Na2TlInI4 (P2/m)

Na2TlInI4 was modelled from Na2TlInBr4 (P2/m) by replacing Br by I.

We optimised the atoms and lattice with plane-wave r2SCAN in our DFT code, keeping the symmetry. We then ran the hybrid HSE06 (our DFT code) on the result. For comparison we relaxed it with PBEsol (our DFT code) and the machine-learned potential MACE-MPA-0.

Computing times, on virtual CPUs of a shared AMD EPYC server
Method | k-points | One run
r2SCAN (our DFT code) | 4×6×4 | 86 s on 1 CPU
PBEsol (our DFT code) | 4×6×4 | 53 s on 1 CPU
r2SCAN+rVV10 (VASP) | 4×6×4 | not given
mTASK (VASP) | 4×6×4 | not given
revM06 (VASP) | 2×3×2 | not given
HSE06 (our DFT code) | 2×3×2 | 61 s on 1 CPU
HSE06+BSE (VASP) | 4×7×4 | not given
MACE-MPA-0 | n/a | under 1 s on 1 CPU
One run is the wall time to compute the 8-atom cell from scratch, at fixed geometry with those k-points, plus any analysis of its bands, orbitals and charges, which differs between methods. The time of a method with +BSE in its name includes its semilocal bands and screening, but not the run whose gap it borrows.

Spin-orbit coupling is left out of the properties listed below, though the crystal holds I and Tl. The formation energy's elemental references include the I2 molecule.

Monoclinic, P2/m (No. 10), with a = 8.164 Å, b = 4.715 Å, c = 8.454 Å, β = 108.8°
Na 1a (0, 0, 0), 1e (1/2, 1/2, 0)
I 2m (0.740, 0, 0.224), 2n (0.243, 1/2, 0.225)
In 1g (1/2, 0, 1/2)
Tl 1f (0, 1/2, 1/2)

Na has 6 I at 3.26 to 3.27 Å; Tl has 6 I at 3.51 Å; In has 6 I at 3.50 Å.

Property | r2SCAN | HSE06 | PBEsol | MACE-MPA-0
Band gap (eV) | 2.67 | 3.01 | 2.18 | n/a
Formation energy (eV/atom) | −1.165 | n/a | −1.022 | −1.043
Volume per atom (Å³) | 38.51 | n/a | 36.71 | 39.72
Bulk modulus (GPa) | n/a | n/a | 17 | 15
Harmonic-mean hole mass (m_e) | 0.69 | n/a | 0.66 | n/a
Mean electronic permittivity | 4.29 | n/a | 4.87 | n/a
Shear modulus (GPa) | n/a | n/a | 7 | 6

In r2SCAN the valence edge is mainly I p and In s. revM06 typically makes a semiconductor's gap 1.3 eV too wide. The hybrid revM06 in the program VASP disagrees on the band gap, giving 4.29 eV. mTASK in the program VASP disagrees on the band gap, giving 4.24 eV. Excitons were added by the Bethe-Salpeter equation (HSE06+BSE, in VASP), on r2SCAN bands moved rigidly to the gap of HSE06. The equation's k-mesh and limited bands can put its refractive index 5% off, or 10% near the absorption edge. HSE06's gap is often 1 to 3 eV too narrow in a wide-gap crystal, and about 1 eV in a thin film, which puts the excitons too low by as much, and an index up to 15% too high. In HSE06+BSE, the mean refractive index at 589 nm is 2.50.

At 0 K, r2SCAN finds no imaginary vibration at the zone centre, though PBEsol finds a vibration that is very soft or unstable.